Trigonal HfTi2S5Se from first principles

This crystal was modelled from HfZr2S5Se (P3m1; itself made from ZrS2 by substitution) by replacing Zr by Ti.

How was it computed?
The geometry is from PBE+D3(BJ) (GPAW, 550 eV cutoff) under symmetry constraints.

Computing times, on virtual CPUs of a shared server
Method | k-points | One run
PBE+D3(BJ) (GPAW) | 10×10×2 | 1.8 min on 4 CPUs
r2SCAN+rVV10 (VASP) | 10×10×2 | not given
One run is the wall time to compute the 9-atom cell from scratch, at fixed geometry with those k-points, plus any analysis of its bands, orbitals and charges, which differs between methods.

The density of states is a broadened average over interpolated bands, and can be 20% or more from the value at the Fermi level itself. The orbitals' densities at the program's own Fermi level add up to more than the PBE+D3(BJ) density of states. Two such values in three are over 10% too low, and some by half. The formation energy's elemental references include the S8 molecule.

What does the calculation predict?
Formation energy (eV/atom): PBE+D3(BJ) gives −1.451
Volume per atom (Å³): PBE+D3(BJ) gives 19.73
Density of states at E_F (states/eV per atom): PBE+D3(BJ) gives 0.12

It has no band gap in PBE+D3(BJ), and the states at the Fermi level are mainly Ti d and S p.

Where are the atoms?
Trigonal, P3m1 (No. 156), with a = 3.472 Å, c = 17.004 Å
S 1a (0, 0, 0.7601), 1c (2/3, 1/3, 0.9213), 1c (2/3, 1/3, 0.5814), 1a (0, 0, 0.0842), 1c (2/3, 1/3, 0.2428)
Se 1a (0, 0, 0.4156)
Ti 1b (1/3, 2/3, 0.0026), 1b (1/3, 2/3, 0.3211)
Hf 1b (1/3, 2/3, 0.6709)